Relaxed structures: CaTiO3

In CaTiO3, a fraction x of the Ti atoms was replaced by Sn. Every composition used one cell of 10 atoms with 2 of these sites, and the atoms and the lattice relaxed.

CaTiO3 (R-3), relaxed in r2SCAN+rVV10 (VASP):
{"group": "R-3", "cell": {"a": 5.285, "c": 14.973}, "sites": [["Ca", "6c", 0, 0, 0.3633], ["O", "18f", 0.0109, 0.6114, 0.425], ["Ti", "6c", 0, 0, 0.1504]]}

CaTiO3 (R-3), relaxed in PBEsol+U (SIESTA):
{"group": "R-3", "cell": {"a": 5.302, "c": 14.975}, "sites": [["Ca", "6c", 0, 0, 0.3647], ["O", "18f", 0.0131, 0.6136, 0.4248], ["Ti", "6c", 0, 0, 0.1524]]}

Ca2TiSnO6 (R3), relaxed in PBEsol (VASP):
{"group": "R3", "cell": {"a": 5.41, "c": 15.028}, "sites": [["Ca", "3a", 0, 0, 0.3629], ["Ca", "3a", 0, 0, 0.6367], ["O", "9b", 0.0043, 0.6101, 0.4244], ["O", "9b", 0.0627, 0.3647, 0.9091], ["Sn", "3a", 0, 0, 0.8486], ["Ti", "3a", 0, 0, 0.1513]]}

Ca2TiSnO6 (R3), relaxed in r2SCAN+rVV10 (VASP):
{"group": "R3", "cell": {"a": 5.405, "c": 15.063}, "sites": [["Ca", "3a", 0, 0, 0.363], ["Ca", "3a", 0, 0, 0.6373], ["O", "9b", 0.0288, 0.3956, 0.4246], ["O", "9b", 0.0611, 0.7223, 0.9086], ["Sn", "3a", 0, 0, 0.1522], ["Ti", "3a", 0, 0, 0.848]]}

Ca2TiSnO6 (R3), relaxed in PBEsol+U (SIESTA):
{"group": "R3", "cell": {"a": 5.447, "c": 15.036}, "sites": [["Ca", "3a", 0, 0, 0.3649], ["Ca", "3a", 0, 0, 0.637], ["O", "9b", 0.0048, 0.6107, 0.4232], ["O", "9b", 0.0624, 0.3682, 0.9092], ["Sn", "3a", 0, 0, 0.849], ["Ti", "3a", 0, 0, 0.152]]}

CaSnO3 (R-3), relaxed in PBEsol+U (SIESTA):
{"group": "R-3", "cell": {"a": 5.559, "c": 15.226}, "sites": [["Ca", "6c", 0, 0, 0.3633], ["O", "18f", 0.0231, 0.3896, 0.4222], ["Sn", "6c", 0, 0, 0.1525]]}
